Relaxed structures: W3MoS8

In W3MoS8, one S atom in 16 (site 1 of 4) was replaced by N, P or Se. All runs used one cell of 24 atoms, in which the atoms and the lattice relaxed.

W3MoS8 (Pmm2), relaxed in PBE+D3(BJ):
{"group": "Pmm2", "cell": {"a": 3.153, "b": 12.128, "c": 5.462}, "sites": [["Mo", "1b", 0, 0.5, 0.3324], ["S", "2g", 0, 0.1299, 0.3334], ["S", "2g", 0, 0.3706, 0.6666], ["S", "2h", 0.5, 0.1299, 0.8334], ["S", "2h", 0.5, 0.3706, 0.1666], ["W", "1a", 0, 0, 0.6667], ["W", "1c", 0.5, 0, 0.1667], ["W", "1d", 0.5, 0.5, 0.8343]]}

N substituting for S (site 1 of 4) in W3MoS8 (Pmm2), 1 in 16, relaxed in PBE+D3(BJ):
24
Lattice="-6.2854 0 0 3.1427 -0.0004 5.4454 0 12.0467 -0.0009" pbc="T T T"
W -1.571 5.968 0.821
S -4.714 1.578 0.907
S -1.571 1.576 0.901
W -4.714 5.958 0.899
S -4.714 10.469 0.906
S -1.571 10.469 0.911
W -3.143 0.002 1.815
W 0 0.002 1.815
S -3.134 4.407 1.819
S -0.009 4.407 1.819
S -3.137 7.516 1.818
S -0.005 7.516 1.818
S -3.148 1.577 3.633
S 0.005 1.577 3.633
S -3.138 10.469 3.627
S -0.004 10.469 3.627
Mo -3.214 5.975 3.675
Mo 0.072 5.975 3.675
W -1.571 0.002 4.537
S -1.571 4.404 4.527
N 1.571 4.963 4.549
S -1.571 7.518 4.526
S 1.571 7.673 4.54
W 1.571 12.039 4.537

P substituting for S (site 1 of 4) in W3MoS8 (Pmm2), 1 in 16, relaxed in PBE+D3(BJ):
24
Lattice="-6.3255 0 0 3.1628 -0.0002 5.4809 0 11.9348 -0.0003" pbc="T T T"
S -4.744 1.593 0.913
S -1.581 1.596 0.902
W -4.744 5.935 0.911
W -1.581 5.941 0.907
S -4.744 10.395 0.912
S -1.581 10.389 0.916
W -3.161 0.031 1.827
W -0.001 0.031 1.827
S -3.159 4.388 1.83
S -0.003 4.388 1.83
S -3.176 7.502 1.82
S 0.013 7.502 1.82
S -3.172 1.596 3.659
S 0.01 1.596 3.659
Mo -3.164 5.942 3.66
Mo 0.001 5.942 3.66
S -3.16 10.389 3.651
S -0.003 10.389 3.651
W -1.581 0.031 4.565
W 1.581 0.019 4.567
S -1.581 4.387 4.566
P 1.581 4.36 4.565
S -1.581 7.504 4.584
S 1.581 7.501 4.568

Se substituting for S (site 1 of 4) in W3MoS8 (Pmm2), 1 in 16, relaxed in PBE+D3(BJ):
24
Lattice="-6.3201 0 0 3.1601 0.0006 5.4741 0 12.1871 0.0014" pbc="T T T"
S -4.74 1.564 0.912
S -1.58 1.56 0.916
W -4.74 6.119 0.909
W -1.58 6.122 0.921
S -4.74 10.602 0.913
S -1.58 10.603 0.912
S -3.16 4.553 1.826
S 0 4.553 1.826
S -3.162 7.69 1.825
S 0.002 7.69 1.825
W -3.161 12.175 1.825
W 0.001 12.175 1.825
S -3.157 1.56 3.647
S -0.003 1.56 3.647
Mo -3.149 6.12 3.649
Mo -0.012 6.12 3.649
S -3.161 10.603 3.651
S 0.001 10.603 3.651
Se 1.58 4.391 4.559
S -1.58 4.552 4.564
S -1.58 7.691 4.566
S 1.58 7.666 4.563
W -1.58 12.175 4.564
W 1.58 12.178 4.563
